Relaxed structures: SnC

In SnC, one Sn atom in 16 (site 2 of 2) was replaced by Fe or Bi. All runs used one cell of 32 atoms, in which the atoms and the lattice relaxed.

Fe substituting for Sn (site 2 of 2) in SnC (P63mc), 1 in 16, spin-polarized, relaxed in PBEsol (VASP):
{"group": "P3m1", "cell": {"a": 7.07, "c": 11.517}, "sites": [["C", "1a", 0, 0, 0.0021], ["C", "1a", 0, 0, 0.5224], ["C", "1b", "1/3", "2/3", 0.7487], ["C", "1c", "2/3", "1/3", 0.2495], ["C", "3d", 0.166, 0.332, 0.2524], ["C", "3d", 0.3016, 0.1508, 0.7418], ["C", "3d", 0.5004, 0.0007, 0.5005], ["C", "3d", 0.5005, 0.001, 0.998], ["Fe", "1a", 0, 0, 0.6875], ["Sn", "1a", 0, 0, 0.1886], ["Sn", "1b", "1/3", "2/3", 0.9363], ["Sn", "1c", "2/3", "1/3", 0.4379], ["Sn", "3d", 0.1654, 0.3308, 0.4428], ["Sn", "3d", 0.3286, 0.1643, 0.9337], ["Sn", "3d", 0.5002, 0.0003, 0.188], ["Sn", "3d", 0.5003, 0.0006, 0.6878]]}

Bi substituting for Sn (site 2 of 2) in SnC (P63mc), 1 in 16, spin-polarized, relaxed in PBEsol (VASP):
{"group": "P3m1", "cell": {"a": 7.153, "c": 11.69}, "sites": [["Bi", "1a", 0, 0, 0.6879], ["C", "1a", 0, 0, 0.4888], ["C", "1a", 0, 0, 0.9995], ["C", "1b", "1/3", "2/3", 0.7507], ["C", "1c", "2/3", "1/3", 0.2498], ["C", "3d", 0.0011, 0.5005, 0.0015], ["C", "3d", 0.1671, 0.3341, 0.2486], ["C", "3d", 0.3504, 0.1752, 0.7541], ["C", "3d", 0.5, 0, 0.5003], ["Sn", "1a", 0, 0, 0.1878], ["Sn", "1b", "1/3", "2/3", 0.939], ["Sn", "1c", "2/3", "1/3", 0.4375], ["Sn", "3d", 0.0004, 0.5002, 0.1877], ["Sn", "3d", 0.0007, 0.5004, 0.6877], ["Sn", "3d", 0.1679, 0.3358, 0.4354], ["Sn", "3d", 0.3364, 0.1682, 0.9403]]}
